Computed properties of Tm4MgHgS8 (F-43m)

Tm4MgHgS8 was built from Tm2CdS4 (Fd-3m) by replacing 50% of the Cd by Hg in an ordered pattern, then replacing Cd by Mg.

LDA: plane-wave DFT (VASP), gave the structure
MACE-MPA-0: machine-learned potential, relaxed for itself

Computing times, on virtual CPUs of a shared server
Method | k-points | One run
LDA (VASP) | 5×5×5 | 13 min on 16 CPUs
MACE-MPA-0 | n/a | under 1 s on 1 CPU
One run is the wall time to compute the 14-atom cell from scratch, at fixed geometry with those k-points, plus any analysis of its bands, orbitals and charges, which differs between methods.

The density of states is a broadened average over interpolated bands, and can be 20% or more from the value at the Fermi level itself. The orbitals' densities at the program's own Fermi level add up to more than the LDA density of states. Two such values in three are over 10% too low, and some by half. The formation energy's elemental references include the S8 molecule. LDA: Without U the 4f levels lie too near the Fermi level. The spins were started parallel, and another order may lie lower. The k-mesh alone can make changes of about 3% in the density of states, so its trend here is hardly resolved.

The crystal is cubic (F-43m). Its primitive cell in POSCAR format:
Tm4MgHgS8
1.0
0 5.4465 5.4465
5.4465 0 5.4465
5.4465 5.4465 0
S Hg Mg Tm
8 1 1 4
Direct
0.3801 0.8597 0.3801
0.867 0.867 0.399
0.867 0.867 0.867
0.399 0.867 0.867
0.3801 0.3801 0.3801
0.8597 0.3801 0.3801
0.867 0.399 0.867
0.3801 0.3801 0.8597
0 0 0
0.25 0.25 0.25
0.6241 0.6241 0.1277
0.6241 0.1277 0.6241
0.1277 0.6241 0.6241
0.6241 0.6241 0.6241

Property | Method and value
Formation energy (eV/atom) | LDA gives −1.606, MACE-MPA-0 gives −1.717
Spin moment per atom (μB) | LDA gives 0.54
Volume per atom (Å³) | LDA gives 23.08, MACE-MPA-0 gives 24.77
Bulk modulus (GPa) | MACE-MPA-0 gives 63
Density of states within 0.4 eV of E_F (states/eV per atom) | LDA gives 2.09

It has no band gap in LDA, and the states at the Fermi level are mainly Tm f.

At 0 K, MACE-MPA-0 finds no imaginary vibration at the zone centre.